Crystal record: Al5InGa2N8 (Cm)

This crystal was modelled from In3GaN4 (Pm; itself made from InN by substitution) by replacing 83.3% of the In by Al in an ordered pattern.

How was it computed?
VASP relaxed the cell in PBEsol, with PBE PAW potentials (N, Al, Ga_d, In_d), a 520 eV cutoff, Gaussian smearing of 0.02 eV. A copy was also relaxed with the machine-learned potential PET-OMAD-S.

Computing times, on virtual CPUs of a shared server
Method | k-points | One run
PBEsol (VASP) | 5×5×5 | 3.6 min on 4 CPUs
PET-OMAD-S | n/a | under 1 s on 1 CPU
One run is the wall time to compute the 16-atom cell from scratch, at fixed geometry with those k-points, plus any analysis of its bands, orbitals and charges, which differs between methods.

Where are the atoms?
The crystal is monoclinic (Cm). Its primitive cell in extended XYZ format, in Å:
16
Lattice="-3.1793 -0.0034 -5.1436 -3.1793 0.0034 5.1436 -3.1793 5.5066 0.0134" pbc="T T T"
N -6.359 4.545 0.643
N -3.179 4.567 0.451
N -4.878 3.595 3.254
N -4.66 3.591 -1.89
N -4.785 1.87 0.672
N -1.573 1.87 0.672
N -3.179 1.061 -1.898
N -3.179 0.923 3.113
Ga -3.179 0.936 0.051
Ga -6.359 0.942 -0.053
Al -6.359 4.563 2.598
Al -7.947 3.654 -0.004
Al -4.77 3.654 -0.004
Al -4.783 1.846 2.582
Al -4.755 1.842 -2.561
In -6.359 4.597 -2.581

What does the calculation predict?
Band gap (eV): PBEsol gives 2.68
Formation energy (eV/atom): PBEsol gives −1.076, PET-OMAD-S gives −1.058
Volume per atom (Å³): PBEsol gives 11.26, PET-OMAD-S gives 11.27
Bulk modulus (GPa): PET-OMAD-S gives 184
Harmonic-mean electron mass (m_e): PBEsol gives 0.242

In PBEsol the gap is direct in this ordered cell; the valence edge is mainly N p.

What is known of its stability?
At 0 K, PET-OMAD-S finds no imaginary vibration at the zone centre. Its PBEsol energy of mixing from In3GaN4 and Al3GaN4 in the Pm structure is +25 meV/atom.